Relaxed structures: Fe3Co2Ga3

One point defect at a time was put into Fe3Co2Ga3: Co-on-Fe antisite (next to 6 Co, 1 Fe and 7 Ga); Co vacancy (8-fold site); Co-on-Ga antisite (site 3 of 3). The perfect cell has 48 atoms. Its lattice was held, and the atoms relaxed.

Fe3Co2Ga3 (R3m), spin-polarized, relaxed in PBEsol:
{"group": "R3m", "cell": {"a": 3.995, "c": 19.669}, "sites": [["Co", "3a", 0, 0, 0.2507], ["Co", "3a", 0, 0, 0.7506], ["Fe", "3a", 0, 0, 0.5003], ["Fe", "3a", 0, 0, 0.8759], ["Fe", "3a", 0, 0, 0.9995], ["Ga", "3a", 0, 0, 0.1283], ["Ga", "3a", 0, 0, 0.375], ["Ga", "3a", 0, 0, 0.6226]]}

A neutral Co-on-Fe antisite (next to 6 Co, 1 Fe and 7 Ga) in Fe3Co2Ga3 (R3m), 48-atom cell, spin-polarized, relaxed in PBEsol:
48
Lattice="0 6.9192 0 5.9922 -3.4596 0 -1.9974 1.1532 -13.1127" pbc="T T T"
Ga 3.999 -0.002 -12.291
Ga 1.997 3.464 -12.291
Ga -0.004 6.917 -12.291
Co 1.997 -1.146 -11.464
Co 0.006 2.303 -11.464
Co 3.988 2.303 -11.464
Ga 3.995 -2.307 -10.592
Ga 1.997 1.153 -10.585
Ga 0 4.613 -10.592
Fe 3.996 -0.001 -9.833
Fe 1.997 3.461 -9.831
Fe -0.001 6.919 -9.831
Fe 1.998 -1.152 -8.996
Fe 0.001 2.306 -8.996
Fe 3.994 2.305 -8.996
Co 3.995 -2.307 -8.185
Co 1.997 1.153 -8.179
Co 0.001 4.613 -8.185
Ga 3.996 -0.001 -7.427
Ga 1.997 3.461 -7.423
Ga -0.001 6.919 -7.423
Fe 1.999 -1.152 -6.566
Fe -0.001 2.307 -6.566
Fe 3.994 2.305 -6.566
Ga 1.996 1.154 -5.735
Ga 0.002 4.614 -5.737
Ga 3.995 4.611 -5.737
Co 0 0 -4.903
Co 3.995 0 -4.91
Co 1.997 3.46 -4.903
Ga 1.999 -1.152 -4.035
Ga -0.001 2.307 -4.035
Ga 3.995 2.305 -4.035
Fe 1.994 1.155 -3.267
Fe 0.004 4.615 -3.268
Fe 3.995 4.609 -3.268
Fe 3.995 0 -2.47
Fe 0 0 -2.441
Fe 1.997 3.46 -2.441
Co 2.005 -1.149 -1.623
Co -0.008 2.311 -1.623
Co 3.995 2.298 -1.623
Ga 1.994 1.155 -0.863
Ga 0.003 4.615 -0.863
Ga 3.995 4.609 -0.863
Fe 0 0 -0.008
Co 3.995 0 0.001
Fe 1.997 3.46 -0.008

A neutral Co-on-Fe antisite (next to 6 Co, 1 Fe and 7 Ga) in Fe3Co2Ga3 (R3m), 48-atom cell, spin-polarized, relaxed in r2SCAN (doubtful):
48
Lattice="0 7.0271 0 6.0856 -3.5135 0 -2.0285 1.1712 -13.4777" pbc="T T T"
Co 2.029 1.171 -13.455
Fe 0.005 4.697 -13.443
Fe 4.049 4.674 -13.443
Ga 0.017 0.029 -12.677
Ga 4.034 0.013 -12.672
Ga 2.012 3.484 -12.677
Co 2.03 -1.171 -11.763
Co -0.006 2.346 -11.757
Co 4.058 2.341 -11.763
Ga 2.033 1.169 -10.908
Ga 0.004 4.686 -10.9
Ga 4.058 4.681 -10.9
Fe 0.007 -0.003 -10.141
Fe 4.067 -0.005 -10.138
Fe 2.035 3.508 -10.141
Fe 2.044 -1.178 -9.216
Fe 0.016 2.333 -9.211
Fe 4.071 2.333 -9.216
Co 2.046 1.161 -8.437
Co 0.017 4.676 -8.437
Co 4.073 4.674 -8.437
Ga 0.015 -0.009 -7.636
Ga 4.075 -0.01 -7.635
Ga 2.044 3.505 -7.636
Fe 2.021 -1.165 -6.708
Fe -0.008 2.347 -6.702
Fe 4.048 2.346 -6.708
Ga 2.009 1.182 -5.918
Ga -0.02 4.699 -5.921
Ga 4.035 4.694 -5.921
Co -0.017 0.012 -5.026
Co 4.041 0.009 -5.025
Co 2.009 3.522 -5.026
Ga 4.045 2.353 -4.156
Ga 2.013 5.861 -4.156
Ga -0.005 2.346 -4.147
Fe 4.05 -2.337 -3.387
Fe 2.027 1.172 -3.379
Fe -0.008 4.688 -3.387
Fe 4.058 0 -2.492
Fe 2.033 3.516 -2.465
Fe 0 7.022 -2.465
Co 2.032 -1.167 -1.692
Co 0.006 2.339 -1.688
Co 4.055 2.337 -1.692
Ga 4.079 -2.319 -0.88
Ga 2.04 1.164 -0.87
Ga -0.009 4.654 -0.88

A neutral Co vacancy (8-fold site) in Fe3Co2Ga3 (R3m), 48-atom cell, spin-polarized, relaxed in PBEsol:
47
Lattice="0 6.9192 0 5.9922 -3.4596 0 -1.9974 1.1532 -13.1127" pbc="T T T"
Fe 3.993 -2.305 -13.092
Ga 0.009 -0.005 -12.286
Ga 3.995 0.012 -12.287
Ga 1.988 3.453 -12.287
Co 2.031 -1.173 -11.449
Co -0.034 2.287 -11.447
Co 3.995 2.345 -11.447
Ga 1.997 1.153 -10.596
Ga 0 4.613 -10.596
Ga 3.995 -2.306 -10.346
Fe 0.044 -0.025 -9.833
Fe 3.995 0.05 -9.835
Fe 1.954 3.434 -9.835
Fe 2.033 -1.174 -8.965
Fe -0.035 2.286 -8.964
Fe 3.995 2.347 -8.964
Co 1.997 1.153 -8.173
Co 0 4.613 -8.173
Ga 3.995 -0.137 -7.471
Ga -0.118 0.068 -7.467
Ga 2.116 3.528 -7.471
Fe 1.94 -1.12 -6.569
Fe 3.993 2.238 -6.569
Fe 0.059 2.342 -6.569
Ga 3.996 -2.307 -5.847
Ga 1.996 1.152 -5.737
Ga 0 4.615 -5.737
Co -0.026 0.015 -4.923
Co 3.995 -0.03 -4.93
Co 2.024 3.475 -4.93
Ga 1.991 -1.149 -4.041
Ga 0.007 2.311 -4.041
Ga 3.994 2.298 -4.041
Fe 3.996 -2.307 -3.297
Fe 1.996 1.152 -3.275
Fe 0 4.614 -3.275
Fe 3.995 -0.006 -2.457
Fe 2.003 3.463 -2.457
Fe -0.005 0.003 -2.429
Co 2.001 -1.155 -1.629
Co 0.002 2.314 -1.629
Co 3.989 2.301 -1.629
Ga 4 -2.309 -0.873
Ga 1.992 1.151 -0.863
Ga 0 4.618 -0.863
Fe 3.995 -0.002 -0.014
Fe 1.999 3.461 -0.014

A neutral Co vacancy (8-fold site) in Fe3Co2Ga3 (R3m), 48-atom cell, spin-polarized, relaxed in r2SCAN (doubtful):
47
Lattice="0 7.0271 0 6.0856 -3.5135 0 -2.0285 1.1712 -13.4777" pbc="T T T"
Fe 2.026 1.187 -13.454
Fe -0.015 4.679 -13.454
Fe 4.043 -2.334 -13.404
Ga 0.005 -0.003 -12.675
Ga 4.019 0.045 -12.639
Ga 1.97 3.524 -12.639
Co -0.105 2.323 -11.782
Co 4.021 2.443 -11.782
Co 2.049 -1.183 -11.696
Ga 1.987 1.221 -10.93
Ga -0.064 4.696 -10.93
Ga 4.025 -2.324 -10.596
Fe 0.025 -0.014 -10.156
Fe 3.988 0.078 -10.133
Fe 1.927 3.534 -10.133
Fe 1.987 -1.147 -9.163
Fe -0.048 2.364 -9.241
Fe 4.015 2.373 -9.241
Co 1.992 1.234 -8.43
Co -0.073 4.685 -8.43
Ga 4.008 -0.089 -7.667
Ga -0.044 0.026 -7.676
Ga 2.081 3.601 -7.667
Fe 2.015 -1.163 -6.678
Fe 0.044 2.338 -6.724
Fe 4.083 2.306 -6.724
Ga 4.067 -2.348 -6.007
Ga 2.082 1.142 -5.916
Ga 0.052 4.653 -5.916
Co -0.009 0.005 -5.075
Co 4.122 -0.039 -5.027
Co 2.095 3.477 -5.027
Ga 2.048 -1.183 -4.163
Ga 0.054 2.318 -4.138
Ga 4.105 2.308 -4.138
Fe 4.086 -2.359 -3.411
Fe 2.078 1.154 -3.396
Fe 0.039 4.651 -3.396
Fe 0.037 -0.021 -2.545
Fe 4.092 -0.017 -2.474
Fe 2.061 3.491 -2.474
Co 2.046 -1.181 -1.714
Co 0.025 2.283 -1.675
Co 4.121 2.351 -1.675
Ga 4.058 -2.343 -0.885
Ga 2.066 1.16 -0.91
Ga 0.028 4.658 -0.91

A neutral Co-on-Ga antisite (site 3 of 3) in Fe3Co2Ga3 (R3m), 48-atom cell, spin-polarized, relaxed in PBEsol (doubtful):
48
Lattice="0 6.9192 0 5.9922 -3.4596 0 -1.9974 1.1532 -13.1127" pbc="T T T"
Fe 3.995 -2.306 -13.106
Fe 1.997 1.153 -13.11
Fe 0 4.613 -13.11
Ga -0.029 0.017 -12.284
Ga 3.995 -0.034 -12.283
Ga 2.027 3.476 -12.283
Co 1.977 -1.142 -11.464
Co 0.02 2.318 -11.463
Co 3.995 2.283 -11.463
Co 3.994 -2.306 -10.638
Ga 1.998 1.153 -10.582
Ga 0 4.613 -10.582
Fe 3.995 -0.087 -9.845
Fe -0.075 0.043 -9.846
Fe 2.072 3.503 -9.845
Fe 2.002 -1.156 -9.001
Fe -0.005 2.303 -9.001
Fe 3.995 2.312 -9.001
Co 3.994 -2.306 -8.2
Co 1.998 1.154 -8.187
Co 0 4.612 -8.187
Ga 0.002 -0.001 -7.422
Ga 3.995 0.002 -7.419
Ga 1.996 3.459 -7.419
Fe 1.996 -1.152 -6.565
Fe 0.001 2.306 -6.565
Fe 3.996 2.306 -6.565
Ga 3.994 -2.306 -5.737
Ga 1.998 1.154 -5.734
Ga 0 4.612 -5.734
Co 0 0 -4.908
Co 3.995 0 -4.904
Co 1.998 3.46 -4.904
Ga 1.997 -1.153 -4.031
Ga 0 2.306 -4.031
Ga 3.995 2.307 -4.031
Fe 3.994 -2.306 -3.269
Fe 1.998 1.153 -3.269
Fe 0 4.612 -3.269
Fe 0 0 -2.444
Fe 3.995 0 -2.437
Fe 1.997 3.46 -2.437
Co 1.989 -1.148 -1.621
Co 0 2.296 -1.62
Co 4.003 2.311 -1.62
Ga 3.985 -2.301 -0.864
Ga 2.007 1.159 -0.864
Ga 0 4.602 -0.864

A neutral Co-on-Ga antisite (site 3 of 3) in Fe3Co2Ga3 (R3m), 48-atom cell, spin-polarized, relaxed in r2SCAN (doubtful):
48
Lattice="0 7.0271 0 6.0856 -3.5135 0 -2.0285 1.1712 -13.4777" pbc="T T T"
Fe 4.055 -2.341 -13.47
Fe 2.03 1.174 -13.352
Fe -0.002 4.682 -13.352
Ga 4.043 -0.052 -12.619
Ga -0.065 0.037 -12.621
Ga 2.066 3.552 -12.619
Co 1.968 -1.136 -11.871
Co 4.035 2.31 -11.873
Co 0.017 2.377 -11.873
Co 4.032 -2.328 -11.057
Ga 2.002 1.186 -10.827
Ga -0.026 4.7 -10.827
Fe 4.03 -0.059 -10.138
Fe -0.093 0.054 -10.145
Fe 2.066 3.567 -10.138
Fe 1.993 -1.151 -9.213
Fe -0.029 2.362 -9.221
Fe 4.025 2.358 -9.221
Co 4.03 -2.327 -8.496
Co 1.999 1.191 -8.401
Co -0.032 4.701 -8.401
Ga -0.02 0.011 -7.67
Ga 4.031 0.016 -7.661
Ga 2.002 3.528 -7.661
Fe 2.04 -1.178 -6.712
Fe 0.004 2.331 -6.709
Fe 4.069 2.344 -6.709
Ga 4.082 -2.357 -5.919
Ga 2.066 1.149 -5.906
Ga 0.037 4.663 -5.906
Co 0.025 -0.015 -5.034
Co 4.096 -0.022 -5.016
Co 2.067 3.491 -5.016
Ga 2.047 -1.182 -4.133
Ga 0.031 2.318 -4.124
Ga 4.094 2.328 -4.124
Fe 4.068 -2.348 -3.391
Fe 2.066 1.164 -3.389
Fe 0.025 4.656 -3.389
Fe 0.018 -0.011 -2.503
Fe 4.075 -0.011 -2.45
Fe 2.047 3.503 -2.45
Co 2.044 -1.18 -1.654
Co 0.017 2.331 -1.648
Co 4.075 2.334 -1.648
Ga 4.062 -2.345 -0.923
Ga 2.046 1.169 -0.925
Ga 0.011 4.67 -0.925
